Relaxed structures: W2Ti2Si3Ge

In W2Ti2Si3Ge, every Ti atom was replaced by V or Nb. Each began in the structure of W2Ti2Si3Ge, and the atoms and the lattice relaxed within its symmetry.

W2Ti2Si3Ge (Pm), relaxed in r2SCAN:
{"group": "Pm", "cell": {"a": 5.171, "b": 2.981, "c": 7.821, "beta": 90.01}, "sites": [["Ge", "1b", 0.8807, 0.5, 0.7471], ["Si", "1a", 0.3515, 0, 0.7418], ["Si", "1a", 0.3827, 0, 0.2569], ["Si", "1b", 0.8471, 0.5, 0.2557], ["Ti", "1a", 0.0363, 0, 0.0123], ["Ti", "1b", 0.5295, 0.5, 0.994], ["W", "1a", 0.035, 0, 0.4861], ["W", "1b", 0.5312, 0.5, 0.5061]]}

W2Ti2Si3Ge (Pm), relaxed in r2SCAN+SOC:
{"group": "Pm", "cell": {"a": 5.172, "b": 2.979, "c": 7.823, "beta": 90.01}, "sites": [["Ge", "1b", 0.8803, 0.5, 0.7472], ["Si", "1a", 0.3515, 0, 0.7418], ["Si", "1a", 0.3822, 0, 0.2568], ["Si", "1b", 0.8473, 0.5, 0.2556], ["Ti", "1a", 0.0365, 0, 0.0122], ["Ti", "1b", 0.5297, 0.5, 0.9941], ["W", "1a", 0.0351, 0, 0.4862], ["W", "1b", 0.5314, 0.5, 0.5061]]}

W2V2Si3Ge (Pm), relaxed in PBEsol:
{"group": "Pm", "cell": {"a": 5.113, "b": 2.939, "c": 7.483, "beta": 90.0}, "sites": [["Ge", "1b", 0.8781, 0.5, 0.7583], ["Si", "1a", 0.3538, 0, 0.7557], ["Si", "1a", 0.3793, 0, 0.244], ["Si", "1b", 0.8501, 0.5, 0.2429], ["V", "1a", 0.0365, 0, 0.0126], ["V", "1b", 0.5297, 0.5, 0.9942], ["W", "1a", 0.035, 0, 0.4864], ["W", "1b", 0.5315, 0.5, 0.5059]]}

W2V2Si3Ge (Pm), relaxed in r2SCAN+SOC:
{"group": "Pm", "cell": {"a": 5.174, "b": 2.981, "c": 7.396, "beta": 90.02}, "sites": [["Ge", "1b", 0.8803, 0.5, 0.7578], ["Si", "1a", 0.3521, 0, 0.7549], ["Si", "1a", 0.3813, 0, 0.2447], ["Si", "1b", 0.8481, 0.5, 0.2435], ["V", "1a", 0.0367, 0, 0.015], ["V", "1b", 0.5293, 0.5, 0.993], ["W", "1a", 0.0352, 0, 0.4843], ["W", "1b", 0.531, 0.5, 0.5068]]}

W2Nb2Si3Ge (Pm), relaxed in PBEsol:
{"group": "Pm", "cell": {"a": 5.249, "b": 3.096, "c": 7.578, "beta": 90.04}, "sites": [["Ge", "1b", 0.886, 0.5, 0.7434], ["Nb", "1a", 0.0333, 0, 0.016], ["Nb", "1b", 0.529, 0.5, 0.991], ["Si", "1a", 0.3498, 0, 0.7412], ["Si", "1a", 0.3863, 0, 0.2587], ["Si", "1b", 0.8465, 0.5, 0.2581], ["W", "1a", 0.0343, 0, 0.4835], ["W", "1b", 0.5287, 0.5, 0.5081]]}

W2Nb2Si3Ge (Pm), relaxed in r2SCAN+SOC:
{"group": "Pm", "cell": {"a": 5.283, "b": 3.163, "c": 7.507, "beta": 90.03}, "sites": [["Ge", "1b", 0.8858, 0.5, 0.7427], ["Nb", "1a", 0.0317, 0, 0.0152], ["Nb", "1b", 0.5269, 0.5, 0.9931], ["Si", "1a", 0.3538, 0, 0.7399], ["Si", "1a", 0.385, 0, 0.2598], ["Si", "1b", 0.8509, 0.5, 0.2593], ["W", "1a", 0.0328, 0, 0.4841], ["W", "1b", 0.5271, 0.5, 0.5058]]}

W2V2Si3Ge (Pm), held on the lattice of W2Ti2Si3Ge, relaxed in r2SCAN:
{"group": "Pm", "cell": {"a": 5.171, "b": 2.983, "c": 7.818, "beta": 90.01}, "sites": [["Ge", "1b", 0.878, 0.5, 0.7559], ["Si", "1a", 0.355, 0, 0.7524], ["Si", "1a", 0.3796, 0, 0.2471], ["Si", "1b", 0.8498, 0.5, 0.2457], ["V", "1a", 0.0367, 0, 0.0134], ["V", "1b", 0.5291, 0.5, 0.9949], ["W", "1a", 0.0348, 0, 0.485], ["W", "1b", 0.5311, 0.5, 0.5057]]}

W2V2Si3Ge (Pm), held on the lattice of W2Ti2Si3Ge, relaxed in PBEsol:
{"group": "Pm", "cell": {"a": 5.114, "b": 2.945, "c": 7.873, "beta": 90.0}, "sites": [["Ge", "1b", 0.8734, 0.5, 0.7566], ["Si", "1a", 0.3592, 0, 0.7533], ["Si", "1a", 0.3747, 0, 0.246], ["Si", "1b", 0.8557, 0.5, 0.245], ["V", "1a", 0.0363, 0, 0.009], ["V", "1b", 0.5292, 0.5, 0.9977], ["W", "1a", 0.0344, 0, 0.4894], ["W", "1b", 0.5312, 0.5, 0.503]]}

W2V2Si3Ge (Pm), held on the lattice of W2Ti2Si3Ge, relaxed in r2SCAN+SOC:
{"group": "Pm", "cell": {"a": 5.172, "b": 2.979, "c": 7.822, "beta": 90.01}, "sites": [["Ge", "1b", 0.8772, 0.5, 0.7559], ["Si", "1a", 0.3556, 0, 0.7524], ["Si", "1a", 0.3787, 0, 0.2469], ["Si", "1b", 0.8506, 0.5, 0.2457], ["V", "1a", 0.0367, 0, 0.0127], ["V", "1b", 0.5292, 0.5, 0.9954], ["W", "1a", 0.0349, 0, 0.4857], ["W", "1b", 0.5311, 0.5, 0.5053]]}
